Relaxed structures: AgGaTe2

In AgGaTe2, every Ag atom was replaced by Li, Na or Tl. Each began in the structure of AgGaTe2, and the atoms and the lattice relaxed within its symmetry.

AgGaTe2 (I4/mcm), unstable to distortion according to a learned potential, relaxed in PBEsol (GPAW):
{"group": "I4/mcm", "cell": {"a": 8.452, "c": 5.64}, "sites": [["Ag", "4b", 0, 0.5, 0.25], ["Ga", "4a", 0, 0, 0.25], ["Te", "8h", 0.2065, 0.2935, 0]]}

LiGaTe2 (P4/mmm), unstable to distortion according to a learned potential, relaxed in PBEsol (GPAW):
{"group": "P4/mmm", "cell": {"a": 5.531, "c": 3.11}, "sites": [["Ga", "1b", 0, 0, 0.5], ["Li", "1d", 0.5, 0.5, 0.5], ["Te", "2f", 0, 0.5, 0]]}

NaGaTe2 (P4/mmm), unstable to distortion according to a learned potential, relaxed in PBEsol (GPAW):
{"group": "P4/mmm", "cell": {"a": 5.745, "c": 3.122}, "sites": [["Ga", "1b", 0, 0, 0.5], ["Na", "1d", 0.5, 0.5, 0.5], ["Te", "2f", 0, 0.5, 0]]}

NaGaTe2 (I4/mcm), held on the lattice of AgGaTe2, relaxed in PBEsol (GPAW):
{"group": "I4/mcm", "cell": {"a": 8.451, "c": 5.641}, "sites": [["Ga", "4a", 0, 0, 0.25], ["Na", "4b", 0, 0.5, 0.25], ["Te", "8h", 0.2323, 0.2677, 0]]}
